Computed properties of B2NP (R-3m)

This crystal was derived from Al2NP (R-3m; itself made from ScN by substitution) by replacing Al by B.

Method
PBEsol: plane-wave DFT (Quantum ESPRESSO), gave the structure
PET-OMAD-S: machine-learned potential, relaxed for itself
BLYP: plane-wave DFT (VASP), relaxed for itself

Computing times, on virtual CPUs of a shared server
Method | k-points | One run
PBEsol (Quantum ESPRESSO) | 17×17×17 | 74 s on 2 CPUs
BLYP (VASP) | 17×17×17 | not given
r2SCAN (VASP) | 17×17×17 | not given
PET-OMAD-S | n/a | under 1 s on 1 CPU
One run is the wall time to compute the 4-atom cell from scratch, at fixed geometry with those k-points, plus any analysis of its bands, orbitals and charges, which differs between methods.

A machine-learned potential finds that this structure, once disturbed, distorts and gains at least 1226 meV per atom. The density of states is a broadened average over interpolated bands, and can be 20% or more from the value at the Fermi level itself. The formation energy's elemental references include orthorhombic P. The Fermi velocity is from interpolated bands, which at times puts it 10 to 20% too low.

Structure
The crystal is trigonal (R-3m). Its primitive cell in extended XYZ format, in Å:
4
Lattice="-2.3195 0 1.3391 0 0 2.6783 0.7732 4.8989 1.3391" pbc="T T T"
N -0.773 2.449 1.339
B 0 3.46 2.678
B -1.546 1.439 2.678
P 0 0 0

Properties
Property | PBEsol | PET-OMAD-S | BLYP
Formation energy (eV/atom) | 0.837 | 0.815 | 1.262
Volume per atom (Å³) | 7.61 | 7.61 | 8.23
Density of states at E_F (states/eV per atom) | 0.25 | n/a | 0.29
Highest phonon at Γ (cm⁻¹) | n/a | 749 | n/a
Mean Fermi velocity (10⁵ m/s) | 10.1 | n/a | 8.8

It has no band gap in PBEsol, and the states at the Fermi level are mainly B p and P p.

Stability
At 0 K, PBEsol in the program VASP finds it unstable, with imaginary vibration at the zone centre (down to 660i cm⁻¹). In PBEsol it is unstable against its elements.